Relaxed structures: Ti3InN

Films of Ti3InN with (100) faces were cut to different thicknesses. Each has the bulk's composition, and bare surfaces. Indices refer to the conventional cell of the ordered crystal (C2/m). The in-plane lattice was held at the bulk's, and all atoms relaxed.

Ti3InN (C2/m), relaxed in r2SCAN+SOC:
{"group": "C2/m", "cell": {"a": 9.872, "b": 4.147, "c": 8.096, "beta": 115.16}, "sites": [["In", "4i", 0.1137, 0.5, 0.4283], ["N", "4i", 0.1207, 0, 0.9317], ["Ti", "4i", 0.1108, 0, 0.1826], ["Ti", "4i", 0.133, 0, 0.6835], ["Ti", "4i", 0.1464, 0.5, 0.9455]]}

The (100) surface of Ti3InN (C2/m), 4.4 Å film, relaxed in r2SCAN:
10
Lattice="4.1501 0 0 0 8.0889 0 0 0 15.5866" pbc="T T F"
N 2.075 6.989 6.515
In 0 2.931 6.619
Ti 2.075 0.915 6.765
Ti 0 6.978 6.83
Ti 2.075 4.977 6.876
Ti 2.075 6.988 8.711
Ti 2.075 2.96 8.822
Ti 0 4.987 8.757
In 0 0.945 8.968
N 2.075 4.976 9.071

The (100) surface of Ti3InN (C2/m), 4.4 Å film, relaxed in PBEsol:
10
Lattice="4.1371 0 0 0 8.0027 0 0 0 15.5866" pbc="T T F"
N 2.069 6.914 6.532
In 0 2.907 6.625
Ti 2.069 0.91 6.774
Ti 0 6.902 6.832
Ti 2.069 4.918 6.884
Ti 2.069 6.919 8.702
Ti 2.069 2.925 8.813
Ti 0 4.935 8.755
In 0 0.927 8.962
N 2.069 4.923 9.054

The (100) surface of Ti3InN (C2/m), 4.4 Å film, relaxed in r2SCAN+SOC:
10
Lattice="4.1489 0 0 0 8.0908 0 0 0 15.5866" pbc="T T F"
N 2.074 6.991 6.516
In 0 2.932 6.621
Ti 2.074 0.916 6.765
Ti 0 6.98 6.83
Ti 2.074 4.978 6.876
Ti 2.074 6.989 8.711
Ti 2.074 2.961 8.822
Ti 0 4.987 8.756
In 0 0.945 8.966
N 2.074 4.976 9.071

The (100) surface of Ti3InN (C2/m), 8.9 Å film, relaxed in r2SCAN:
20
Lattice="4.1501 0 0 0 8.0889 0 0 0 20.0157" pbc="T T F"
In 0 3.016 6.542
N 2.075 6.982 6.54
Ti 2.075 0.929 6.67
Ti 0 6.976 6.771
Ti 2.075 4.991 6.916
In 0 0.933 8.765
Ti 2.075 7.005 8.826
Ti 2.075 2.844 8.943
N 2.075 4.915 8.901
Ti 0 4.917 9.064
Ti 2.075 4.941 10.951
N 0 4.943 11.114
Ti 0 7.014 11.072
Ti 0 2.853 11.189
In 2.075 0.837 11.251
Ti 0 4.867 13.1
Ti 2.075 2.882 13.245
Ti 0 0.84 13.346
N 0 2.876 13.475
In 2.075 6.842 13.473

The (100) surface of Ti3InN (C2/m), 8.9 Å film, relaxed in PBEsol:
20
Lattice="4.1371 0 0 0 8.0027 0 0 0 20.0157" pbc="T T F"
In 0 2.988 6.575
N 2.069 6.911 6.57
Ti 2.069 0.921 6.705
Ti 0 6.902 6.803
Ti 2.069 4.936 6.937
In 0 0.927 8.784
Ti 2.069 6.935 8.826
N 2.069 4.866 8.913
Ti 2.069 2.815 8.958
Ti 0 4.86 9.069
Ti 2.069 4.893 10.946
N 0 4.887 11.103
Ti 0 6.938 11.058
In 2.069 0.823 11.232
Ti 0 2.818 11.19
Ti 0 4.817 13.078
Ti 2.069 2.851 13.213
Ti 0 0.829 13.311
N 0 2.842 13.445
In 2.069 6.765 13.44

The (100) surface of Ti3InN (C2/m), 8.9 Å film, relaxed in r2SCAN+SOC:
20
Lattice="4.1489 0 0 0 8.0908 0 0 0 20.0157" pbc="T T F"
In 0 3.016 6.546
N 2.074 6.984 6.541
Ti 2.074 0.93 6.671
Ti 0 6.979 6.772
Ti 2.074 4.992 6.916
In 0 0.932 8.766
Ti 2.074 7.006 8.827
Ti 2.074 2.845 8.944
N 2.074 4.916 8.901
Ti 0 4.918 9.064
Ti 2.074 4.942 10.951
N 0 4.944 11.114
Ti 0 7.016 11.072
Ti 0 2.854 11.189
In 2.074 0.837 11.25
Ti 0 4.868 13.1
Ti 2.074 2.881 13.243
Ti 0 0.84 13.345
N 0 2.876 13.475
In 2.074 6.844 13.47

The (100) surface of Ti3InN (C2/m), 13.3 Å film, relaxed in r2SCAN:
30
Lattice="4.1501 0 0 0 8.0889 0 0 0 24.4448" pbc="T T F"
In 0 3.015 6.53
N 2.075 6.985 6.526
Ti 2.075 0.925 6.651
Ti 0 6.974 6.766
Ti 2.075 4.993 6.903
In 0 0.937 8.746
Ti 2.075 7.001 8.811
Ti 2.075 2.848 8.913
N 2.075 4.912 8.888
Ti 0 4.915 9.047
Ti 2.075 4.933 10.917
Ti 0 7.004 11.02
N 0 4.93 11.147
In 2.075 0.893 11.203
Ti 0 2.86 11.231
Ti 0 4.892 13.214
In 2.075 6.859 13.242
N 0 2.821 13.298
Ti 0 0.747 13.424
Ti 2.075 2.819 13.528
Ti 0 2.837 15.398
Ti 2.075 4.904 15.532
Ti 2.075 0.75 15.634
N 2.075 2.84 15.557
In 0 6.814 15.698
Ti 2.075 2.758 17.542
Ti 0 0.777 17.679
Ti 2.075 6.826 17.794
N 2.075 0.767 17.919
In 0 4.737 17.915

The (100) surface of Ti3InN (C2/m), 13.3 Å film, relaxed in PBEsol:
30
Lattice="4.1371 0 0 0 8.0027 0 0 0 24.4448" pbc="T T F"
In 0 2.994 6.581
N 2.069 6.921 6.577
Ti 2.069 0.927 6.703
Ti 0 6.91 6.817
Ti 2.069 4.946 6.943
In 0 0.938 8.788
Ti 2.069 6.938 8.831
Ti 2.069 2.825 8.946
N 2.069 4.872 8.919
Ti 0 4.863 9.072
Ti 2.069 4.883 10.933
Ti 0 6.936 11.033
In 2.069 0.887 11.213
Ti 0 2.829 11.244
N 0 4.883 11.152
Ti 0 4.839 13.201
In 2.069 6.782 13.232
N 0 2.786 13.293
Ti 0 0.733 13.411
Ti 2.069 2.786 13.512
Ti 0 2.806 15.373
N 2.069 2.797 15.526
Ti 2.069 4.844 15.498
Ti 2.069 0.731 15.614
In 0 6.731 15.657
Ti 2.069 2.723 17.502
Ti 0 0.759 17.628
Ti 2.069 6.742 17.742
N 2.069 0.748 17.868
In 0 4.675 17.864

The (100) surface of Ti3InN (C2/m), 13.3 Å film, relaxed in r2SCAN+SOC:
30
Lattice="4.1489 0 0 0 8.0908 0 0 0 24.4448" pbc="T T F"
In 0 3.016 6.534
N 2.074 6.987 6.527
Ti 2.074 0.926 6.651
Ti 0 6.977 6.767
Ti 2.074 4.995 6.903
In 0 0.937 8.747
Ti 2.074 7.003 8.812
Ti 2.074 2.848 8.913
N 2.074 4.913 8.888
Ti 0 4.916 9.048
Ti 2.074 4.934 10.917
Ti 0 7.006 11.021
N 0 4.932 11.147
In 2.074 0.893 11.203
Ti 0 2.861 11.23
Ti 0 4.893 13.214
In 2.074 6.86 13.242
N 0 2.822 13.298
Ti 0 0.747 13.424
Ti 2.074 2.819 13.527
Ti 0 2.837 15.397
Ti 2.074 4.905 15.531
Ti 2.074 0.751 15.633
N 2.074 2.84 15.557
In 0 6.816 15.698
Ti 2.074 2.758 17.541
Ti 0 0.777 17.678
Ti 2.074 6.827 17.793
N 2.074 0.766 17.918
In 0 4.738 17.911

The (100) surface of Ti3InN (C2/m), 17.7 Å film, relaxed in r2SCAN:
40
Lattice="4.1501 0 0 0 8.0889 0 0 0 28.8739" pbc="T T F"
In 0 3.012 6.51
N 2.075 6.979 6.505
Ti 2.075 0.919 6.634
Ti 0 6.965 6.746
Ti 2.075 4.988 6.884
In 0 0.931 8.725
Ti 2.075 6.996 8.793
Ti 2.075 2.841 8.892
N 2.075 4.906 8.869
Ti 0 4.909 9.028
Ti 2.075 4.928 10.899
Ti 0 7.002 10.999
N 0 4.928 11.126
In 2.075 0.893 11.183
Ti 0 2.856 11.214
Ti 0 4.885 13.192
In 2.075 6.861 13.219
N 0 2.816 13.283
Ti 0 0.753 13.393
Ti 2.075 2.815 13.513
Ti 0 2.83 15.361
Ti 2.075 4.892 15.481
N 2.075 2.829 15.591
Ti 2.075 0.76 15.682
In 0 6.873 15.655
N 2.075 0.716 17.748
Ti 2.075 2.789 17.66
In 0 4.752 17.691
Ti 2.075 6.732 17.875
Ti 0 0.717 17.975
Ti 2.075 0.736 19.846
N 0 0.739 20.005
Ti 0 2.804 19.982
In 2.075 4.714 20.149
Ti 0 6.738 20.081
Ti 0 0.657 21.99
Ti 2.075 6.769 22.128
Ti 0 4.726 22.24
In 2.075 2.633 22.364
N 0 6.755 22.369

The (100) surface of Ti3InN (C2/m), 17.7 Å film, relaxed in PBEsol:
40
Lattice="4.1371 0 0 0 8.0027 0 0 0 28.8739" pbc="T T F"
In 0 3 6.584
N 2.069 6.925 6.579
Ti 2.069 0.931 6.707
Ti 0 6.912 6.82
Ti 2.069 4.95 6.945
In 0 0.941 8.788
Ti 2.069 6.941 8.834
Ti 2.069 2.827 8.948
N 2.069 4.875 8.92
Ti 0 4.867 9.075
Ti 2.069 4.884 10.935
Ti 0 6.938 11.033
In 2.069 0.891 11.213
Ti 0 2.831 11.247
N 0 4.886 11.153
Ti 0 4.839 13.2
In 2.069 6.789 13.23
N 0 2.789 13.298
Ti 0 0.743 13.398
Ti 2.069 2.785 13.517
Ti 0 2.8 15.357
Ti 2.069 4.841 15.476
N 2.069 2.795 15.576
In 0 6.799 15.644
Ti 2.069 0.746 15.674
Ti 2.069 2.754 17.626
N 2.069 0.699 17.721
In 0 4.693 17.661
Ti 2.069 6.649 17.841
Ti 0 0.7 17.939
Ti 2.069 0.718 19.799
Ti 0 2.758 19.926
N 0 0.71 19.954
Ti 0 6.646 20.04
In 2.069 4.644 20.086
Ti 0 0.635 21.929
Ti 2.069 6.676 22.054
Ti 0 4.654 22.167
In 2.069 2.584 22.29
N 0 6.662 22.295

The (100) surface of Ti3InN (C2/m), 17.7 Å film, relaxed in r2SCAN+SOC:
40
Lattice="4.1489 0 0 0 8.0908 0 0 0 28.8739" pbc="T T F"
In 0 3.011 6.514
N 2.074 6.98 6.506
Ti 2.074 0.919 6.634
Ti 0 6.967 6.747
Ti 2.074 4.989 6.884
In 0 0.93 8.725
Ti 2.074 6.997 8.794
Ti 2.074 2.841 8.892
N 2.074 4.907 8.869
Ti 0 4.91 9.028
Ti 2.074 4.929 10.899
Ti 0 7.003 11
N 0 4.929 11.126
In 2.074 0.893 11.184
Ti 0 2.856 11.214
Ti 0 4.886 13.193
In 2.074 6.863 13.219
N 0 2.816 13.283
Ti 0 0.753 13.393
Ti 2.074 2.815 13.513
Ti 0 2.831 15.361
Ti 2.074 4.893 15.481
N 2.074 2.83 15.591
Ti 2.074 0.76 15.681
In 0 6.874 15.655
N 2.074 0.717 17.748
Ti 2.074 2.79 17.66
In 0 4.754 17.69
Ti 2.074 6.734 17.874
Ti 0 0.717 17.975
Ti 2.074 0.736 19.846
N 0 0.739 20.005
Ti 0 2.805 19.982
In 2.074 4.716 20.149
Ti 0 6.74 20.08
Ti 0 0.658 21.99
Ti 2.074 6.77 22.127
Ti 0 4.727 22.24
In 2.074 2.635 22.36
N 0 6.757 22.368
